Relaxed structures: LaScH4

Films of LaScH4 with (11-20) faces were cut to different thicknesses. Each has the bulk's composition, and bare surfaces. Indices refer to the conventional cell of the ordered crystal (R-3m). On the cubic axes of the simpler crystal in which Sc and La aren't told apart, (11-20) is of the type {110}. The in-plane lattice was held at the bulk's, and all atoms relaxed.

The (11-20) surface of LaScH4 (R-3m), 3.7 Å film, relaxed in PBE (VASP):
12
Lattice="6.5022 -0.0002 0 -2.0731 6.0121 0 0 0 14.8358" pbc="T T F"
H 5.486 0.992 6.399
H -1.057 5.02 6.399
La 3.251 0 6.533
H 3.542 2.404 6.527
H 0.887 3.608 6.527
Sc -1.037 3.006 6.992
Sc 0 0 7.844
H 1.924 0.601 8.309
La 2.215 3.006 8.303
H 2.505 5.41 8.309
H -0.02 2.014 8.436
H 4.449 3.998 8.436

The (11-20) surface of LaScH4 (R-3m), 5.5 Å film, relaxed in PBE (VASP):
18
Lattice="6.5022 -0.0002 0 -2.0731 6.0121 0 0 0 16.6715" pbc="T T F"
H 3.558 2.409 6.328
H 0.871 3.603 6.328
La 3.251 0 6.496
H 5.524 0.91 6.585
H -1.095 5.102 6.585
Sc -1.037 3.006 6.836
Sc 0 0 8.336
H 2.013 0.652 8.336
H -0.012 2.173 8.336
La 2.215 3.006 8.336
H 4.441 3.838 8.336
H 2.416 5.36 8.336
Sc -1.037 3.006 9.836
H 5.524 0.91 10.086
H -1.095 5.102 10.086
La 3.251 0 10.175
H 3.558 2.409 10.344
H 0.871 3.603 10.344

The (11-20) surface of LaScH4 (R-3m), 7.3 Å film, relaxed in PBE (VASP):
24
Lattice="6.5022 -0.0002 0 -2.0731 6.0121 0 0 0 18.5073" pbc="T T F"
La 3.251 0 6.447
H 3.589 2.409 6.355
H 0.84 3.603 6.355
H 5.518 0.94 6.613
H -1.089 5.072 6.613
Sc -1.037 3.006 6.964
H 2.004 0.646 8.219
H 2.426 5.366 8.219
Sc 0 0 8.263
La 2.215 3.006 8.299
H -0.044 2.195 8.479
H 4.473 3.817 8.479
H 5.509 0.811 10.028
H -1.08 5.201 10.028
La 3.251 0 10.208
Sc -1.037 3.006 10.244
H 3.462 2.36 10.288
H 0.967 3.652 10.288
Sc 0 0 11.543
H -0.053 2.066 11.894
H 4.482 3.946 11.894
La 2.215 3.006 12.06
H 1.876 0.597 12.153
H 2.553 5.415 12.153
